Relaxed structures: C14H14B2N2O12Pt

Hydrostatic pressure was applied to C14H14B2N2O12Pt. The atoms and the lattice relaxed at each pressure.

C14H14B2N2O12Pt (P-1), relaxed in r2SCAN+D3(BJ) (our DFT code) (doubtful: two programs disagree under rVV10):
{"group": "P-1", "cell": {"a": 3.597, "b": 10.364, "c": 12.176, "alpha": 102.24, "beta": 96.41, "gamma": 97.39}, "sites": [["B", "2i", 0.4687, 0.2571, 0.0532], ["C", "2i", 0.0538, 0.2528, 0.4741], ["C", "2i", 0.1415, 0.2596, 0.3548], ["C", "2i", 0.2233, 0.6733, 0.227], ["C", "2i", 0.2888, 0.6524, 0.1158], ["C", "2i", 0.4431, 0.7591, 0.0731], ["C", "2i", 0.4605, 0.9026, 0.2577], ["C", "2i", 0.4704, 0.1144, 0.8531], ["H", "2i", 0.105, 0.5956, 0.2657], ["H", "2i", 0.1746, 0.1637, 0.1506], ["H", "2i", 0.2251, 0.5518, 0.0639], ["H", "2i", 0.2567, 0.8117, 0.3784], ["H", "2i", 0.3502, 0.0293, 0.8826], ["H", "2i", 0.4615, 0.624, 0.7956], ["H", "2i", 0.4736, 0.0029, 0.6805], ["N", "2i", 0.3093, 0.7968, 0.2941], ["O", "2i", 0.0117, 0.1668, 0.2737], ["O", "2i", 0.1702, 0.8409, 0.5125], ["O", "2i", 0.231, 0.3487, 0.5556], ["O", "2i", 0.2433, 0.153, 0.0734], ["O", "2i", 0.3606, 0.3669, 0.3492], ["O", "2i", 0.3847, 0.6259, 0.87], ["Pt", "1h", 0.5, 0.5, 0.5]]}

C14H14B2N2O12Pt (P-1), relaxed in rVV10 (our DFT code) (doubtful: two programs disagree under rVV10):
{"group": "P-1", "cell": {"a": 3.645, "b": 10.381, "c": 12.21, "alpha": 102.2, "beta": 97.18, "gamma": 97.09}, "sites": [["B", "2i", 0.4726, 0.2574, 0.0525], ["C", "2i", 0.0564, 0.2494, 0.4723], ["C", "2i", 0.1445, 0.2556, 0.353], ["C", "2i", 0.2173, 0.6726, 0.2272], ["C", "2i", 0.2834, 0.6513, 0.1159], ["C", "2i", 0.4375, 0.7582, 0.0733], ["C", "2i", 0.4569, 0.9028, 0.2587], ["C", "2i", 0.476, 0.1148, 0.8524], ["H", "2i", 0.0978, 0.5948, 0.2654], ["H", "2i", 0.1807, 0.1603, 0.1482], ["H", "2i", 0.22, 0.5502, 0.0638], ["H", "2i", 0.2524, 0.8126, 0.3793], ["H", "2i", 0.3569, 0.0294, 0.8817], ["H", "2i", 0.4666, 0.6239, 0.7946], ["H", "2i", 0.4743, 0.0023, 0.679], ["N", "2i", 0.3046, 0.7968, 0.2949], ["O", "2i", 0.0191, 0.1616, 0.2709], ["O", "2i", 0.1668, 0.845, 0.5148], ["O", "2i", 0.2306, 0.3467, 0.5552], ["O", "2i", 0.2517, 0.1511, 0.071], ["O", "2i", 0.361, 0.3641, 0.3472], ["O", "2i", 0.388, 0.6247, 0.8692], ["Pt", "1h", 0.5, 0.5, 0.5]]}

C14H14B2N2O12Pt (P-1), at 1.5 GPa, relaxed in r2SCAN+D3(BJ) (our DFT code) (doubtful: two programs disagree under rVV10):
{"group": "P-1", "cell": {"a": 3.436, "b": 10.096, "c": 12.133, "alpha": 102.36, "beta": 96.76, "gamma": 95.97}, "sites": [["B", "2i", 0.4835, 0.2584, 0.0524], ["C", "2i", 0.06, 0.2458, 0.4712], ["C", "2i", 0.1393, 0.257, 0.3517], ["C", "2i", 0.2091, 0.6697, 0.2288], ["C", "2i", 0.2738, 0.6479, 0.117], ["C", "2i", 0.4273, 0.7568, 0.074], ["C", "2i", 0.447, 0.9037, 0.2592], ["C", "2i", 0.485, 0.114, 0.8522], ["H", "2i", 0.0917, 0.5905, 0.2679], ["H", "2i", 0.1762, 0.1617, 0.148], ["H", "2i", 0.2113, 0.545, 0.0654], ["H", "2i", 0.2449, 0.8129, 0.3805], ["H", "2i", 0.3651, 0.0276, 0.8823], ["H", "2i", 0.4524, 0.623, 0.795], ["H", "2i", 0.4843, 0.0003, 0.6784], ["N", "2i", 0.2956, 0.7959, 0.2958], ["O", "2i", 0.004, 0.1642, 0.2693], ["O", "2i", 0.1637, 0.8516, 0.5165], ["O", "2i", 0.2418, 0.3425, 0.554], ["O", "2i", 0.2495, 0.152, 0.0709], ["O", "2i", 0.3584, 0.3676, 0.3471], ["O", "2i", 0.3664, 0.6239, 0.8687], ["Pt", "1h", 0.5, 0.5, 0.5]]}

C14H14B2N2O12Pt (P-1), at 1.5 GPa, relaxed in rVV10 (our DFT code) (doubtful: two programs disagree under rVV10):
{"group": "P-1", "cell": {"a": 3.476, "b": 10.12, "c": 12.197, "alpha": 102.38, "beta": 97.1, "gamma": 95.74}, "sites": [["B", "2i", 0.4877, 0.2587, 0.0519], ["C", "2i", 0.0613, 0.2425, 0.4695], ["C", "2i", 0.1411, 0.2535, 0.3503], ["C", "2i", 0.2069, 0.6685, 0.2291], ["C", "2i", 0.2706, 0.6467, 0.1172], ["C", "2i", 0.4222, 0.7557, 0.074], ["C", "2i", 0.4436, 0.9034, 0.2595], ["C", "2i", 0.4915, 0.1146, 0.852], ["H", "2i", 0.0911, 0.589, 0.268], ["H", "2i", 0.1804, 0.1592, 0.146], ["H", "2i", 0.2087, 0.5432, 0.0656], ["H", "2i", 0.2444, 0.8132, 0.3813], ["H", "2i", 0.375, 0.0278, 0.8823], ["H", "2i", 0.4536, 0.6231, 0.7939], ["H", "2i", 0.4858, 0.0003, 0.6778], ["N", "2i", 0.2935, 0.7955, 0.2964], ["O", "2i", 0.008, 0.1598, 0.2672], ["O", "2i", 0.162, 0.8556, 0.5184], ["O", "2i", 0.2414, 0.3397, 0.5535], ["O", "2i", 0.2556, 0.1508, 0.0689], ["O", "2i", 0.3584, 0.3652, 0.3454], ["O", "2i", 0.3668, 0.623, 0.8679], ["Pt", "1h", 0.5, 0.5, 0.5]]}

C14H14B2N2O12Pt (P-1), at 3 GPa, relaxed in r2SCAN+D3(BJ) (our DFT code):
{"group": "P-1", "cell": {"a": 3.338, "b": 9.897, "c": 12.099, "alpha": 102.52, "beta": 96.48, "gamma": 94.95}, "sites": [["B", "2i", 0.4899, 0.259, 0.052], ["C", "2i", 0.064, 0.2414, 0.4695], ["C", "2i", 0.133, 0.2568, 0.3498], ["C", "2i", 0.1983, 0.6676, 0.2301], ["C", "2i", 0.2617, 0.6455, 0.1176], ["C", "2i", 0.4182, 0.7556, 0.0746], ["C", "2i", 0.4403, 0.9048, 0.2603], ["C", "2i", 0.4923, 0.1133, 0.8516], ["H", "2i", 0.0798, 0.5875, 0.2695], ["H", "2i", 0.1718, 0.1609, 0.1467], ["H", "2i", 0.198, 0.5409, 0.066], ["H", "2i", 0.2349, 0.8144, 0.3821], ["H", "2i", 0.37, 0.0262, 0.8821], ["H", "2i", 0.451, 0.6221, 0.7946], ["H", "2i", 0.4882, 0.9982, 0.6767], ["N", "2i", 0.2852, 0.796, 0.2971], ["O", "2i", 0.0092, 0.8358, 0.7332], ["O", "2i", 0.1573, 0.8589, 0.5189], ["O", "2i", 0.2491, 0.338, 0.553], ["O", "2i", 0.2496, 0.1512, 0.0695], ["O", "2i", 0.3506, 0.3697, 0.3454], ["O", "2i", 0.3579, 0.6227, 0.868], ["Pt", "1h", 0.5, 0.5, 0.5]]}

C14H14B2N2O12Pt (P-1), at 3 GPa, relaxed in rVV10 (our DFT code):
{"group": "P-1", "cell": {"a": 3.379, "b": 9.913, "c": 12.18, "alpha": 102.67, "beta": 96.51, "gamma": 94.7}, "sites": [["B", "2i", 0.495, 0.2592, 0.0514], ["C", "2i", 0.0649, 0.2377, 0.4674], ["C", "2i", 0.133, 0.2536, 0.3481], ["C", "2i", 0.1948, 0.6665, 0.2301], ["C", "2i", 0.2587, 0.6441, 0.1177], ["C", "2i", 0.4125, 0.7547, 0.0745], ["C", "2i", 0.4351, 0.905, 0.2606], ["C", "2i", 0.499, 0.1136, 0.8514], ["H", "2i", 0.079, 0.5859, 0.2693], ["H", "2i", 0.1746, 0.1588, 0.1444], ["H", "2i", 0.1955, 0.539, 0.066], ["H", "2i", 0.2343, 0.8147, 0.3828], ["H", "2i", 0.3801, 0.026, 0.8821], ["H", "2i", 0.4519, 0.6225, 0.7936], ["H", "2i", 0.4914, 0.9976, 0.6763], ["N", "2i", 0.2828, 0.7955, 0.2976], ["O", "2i", 0.0074, 0.8392, 0.7358], ["O", "2i", 0.1553, 0.8633, 0.5208], ["O", "2i", 0.2494, 0.3346, 0.552], ["O", "2i", 0.2551, 0.1501, 0.0672], ["O", "2i", 0.3489, 0.3679, 0.3437], ["O", "2i", 0.3573, 0.6222, 0.8672], ["Pt", "1h", 0.5, 0.5, 0.5]]}

C14H14B2N2O12Pt (P-1), at 4.5 GPa, relaxed in r2SCAN+D3(BJ) (our DFT code):
{"group": "P-1", "cell": {"a": 3.269, "b": 9.74, "c": 12.09, "alpha": 103.28, "beta": 95.66, "gamma": 93.73}, "sites": [["B", "2i", 0.4944, 0.2595, 0.0513], ["C", "2i", 0.071, 0.2377, 0.4674], ["C", "2i", 0.1218, 0.2577, 0.3477], ["C", "2i", 0.1849, 0.6675, 0.2311], ["C", "2i", 0.2518, 0.6442, 0.1181], ["C", "2i", 0.4097, 0.7552, 0.0754], ["C", "2i", 0.4268, 0.9074, 0.2622], ["C", "2i", 0.4988, 0.8882, 0.1499], ["H", "2i", 0.0663, 0.5868, 0.2703], ["H", "2i", 0.1639, 0.1614, 0.1447], ["H", "2i", 0.189, 0.5381, 0.066], ["H", "2i", 0.2195, 0.8177, 0.3841], ["H", "2i", 0.377, 0.0244, 0.8806], ["H", "2i", 0.4568, 0.6202, 0.7943], ["H", "2i", 0.4987, 0.0055, 0.3259], ["N", "2i", 0.2714, 0.7977, 0.2987], ["O", "2i", 0.0291, 0.8338, 0.7359], ["O", "2i", 0.1415, 0.8658, 0.5216], ["O", "2i", 0.2491, 0.151, 0.0676], ["O", "2i", 0.2601, 0.3338, 0.5514], ["O", "2i", 0.3329, 0.3731, 0.3436], ["O", "2i", 0.3566, 0.6213, 0.8676], ["Pt", "1h", 0.5, 0.5, 0.5]]}

C14H14B2N2O12Pt (P-1), at 4.5 GPa, relaxed in rVV10 (VASP):
{"group": "P-1", "cell": {"a": 3.305, "b": 9.75, "c": 12.138, "alpha": 102.74, "beta": 96.3, "gamma": 93.73}, "sites": [["B", "2i", 0.4981, 0.2598, 0.0507], ["C", "2i", 0.0689, 0.2338, 0.4654], ["C", "2i", 0.1249, 0.2537, 0.3462], ["C", "2i", 0.1791, 0.6659, 0.2314], ["C", "2i", 0.2457, 0.6425, 0.1186], ["C", "2i", 0.4051, 0.7537, 0.0753], ["C", "2i", 0.4261, 0.9066, 0.2616], ["C", "2i", 0.4955, 0.8871, 0.1494], ["H", "2i", 0.059, 0.5848, 0.2707], ["H", "2i", 0.1668, 0.1577, 0.1428], ["H", "2i", 0.1813, 0.5362, 0.0669], ["H", "2i", 0.2184, 0.8171, 0.3839], ["H", "2i", 0.3809, 0.0252, 0.8816], ["H", "2i", 0.4583, 0.6203, 0.7935], ["H", "2i", 0.4981, 0.9955, 0.6747], ["N", "2i", 0.2682, 0.7966, 0.2987], ["O", "2i", 0.0229, 0.8388, 0.7384], ["O", "2i", 0.1483, 0.8701, 0.5232], ["O", "2i", 0.2542, 0.1493, 0.0658], ["O", "2i", 0.2576, 0.3305, 0.5509], ["O", "2i", 0.3383, 0.3705, 0.3419], ["O", "2i", 0.3568, 0.6206, 0.8671], ["Pt", "1h", 0.5, 0.5, 0.5]]}

C14H14B2N2O12Pt (P-1), at 6 GPa, relaxed in r2SCAN+D3(BJ) (our DFT code) (doubtful: two programs disagree under rVV10):
{"group": "P-1", "cell": {"a": 3.217, "b": 9.625, "c": 12.035, "alpha": 102.46, "beta": 96.21, "gamma": 93.74}, "sites": [["B", "2i", 0.4965, 0.2595, 0.0519], ["C", "2i", 0.066, 0.2349, 0.4675], ["C", "2i", 0.1238, 0.2553, 0.3477], ["C", "2i", 0.1833, 0.6648, 0.2313], ["C", "2i", 0.2484, 0.6418, 0.1183], ["C", "2i", 0.4102, 0.7537, 0.0748], ["C", "2i", 0.4331, 0.9065, 0.2608], ["C", "2i", 0.4956, 0.1127, 0.8515], ["H", "2i", 0.0626, 0.5834, 0.2713], ["H", "2i", 0.1649, 0.1592, 0.1458], ["H", "2i", 0.1818, 0.535, 0.0668], ["H", "2i", 0.2236, 0.8164, 0.3834], ["H", "2i", 0.3677, 0.0248, 0.8829], ["H", "2i", 0.4528, 0.621, 0.7936], ["H", "2i", 0.4915, 0.9953, 0.6757], ["N", "2i", 0.2733, 0.7958, 0.298], ["O", "2i", 0.0257, 0.8369, 0.7359], ["O", "2i", 0.1537, 0.8691, 0.5214], ["O", "2i", 0.2462, 0.1497, 0.0682], ["O", "2i", 0.2553, 0.3318, 0.5518], ["O", "2i", 0.3397, 0.3718, 0.3436], ["O", "2i", 0.3493, 0.6215, 0.8667], ["Pt", "1h", 0.5, 0.5, 0.5]]}

C14H14B2N2O12Pt (P-1), at 6 GPa, relaxed in rVV10 (VASP) (doubtful: two programs disagree under rVV10):
{"group": "P-1", "cell": {"a": 3.253, "b": 9.647, "c": 12.08, "alpha": 101.9, "beta": 96.83, "gamma": 93.81}, "sites": [["B", "2i", 0.4998, 0.7398, 0.9484], ["C", "2i", 0.0635, 0.2313, 0.4657], ["C", "2i", 0.1261, 0.2519, 0.3465], ["C", "2i", 0.1771, 0.6631, 0.2317], ["C", "2i", 0.2421, 0.6399, 0.1186], ["C", "2i", 0.4044, 0.752, 0.0745], ["C", "2i", 0.4311, 0.9054, 0.26], ["C", "2i", 0.4999, 0.114, 0.8523], ["H", "2i", 0.0559, 0.5815, 0.272], ["H", "2i", 0.1677, 0.1562, 0.1444], ["H", "2i", 0.1739, 0.533, 0.0678], ["H", "2i", 0.2222, 0.8156, 0.3832], ["H", "2i", 0.3734, 0.026, 0.8844], ["H", "2i", 0.455, 0.6208, 0.7927], ["H", "2i", 0.4899, 0.9965, 0.6767], ["N", "2i", 0.2698, 0.7946, 0.2979], ["O", "2i", 0.0214, 0.8412, 0.738], ["O", "2i", 0.1602, 0.8732, 0.5231], ["O", "2i", 0.2515, 0.1486, 0.0669], ["O", "2i", 0.2523, 0.3285, 0.5515], ["O", "2i", 0.3435, 0.3698, 0.342], ["O", "2i", 0.35, 0.6205, 0.866], ["Pt", "1h", 0.5, 0.5, 0.5]]}
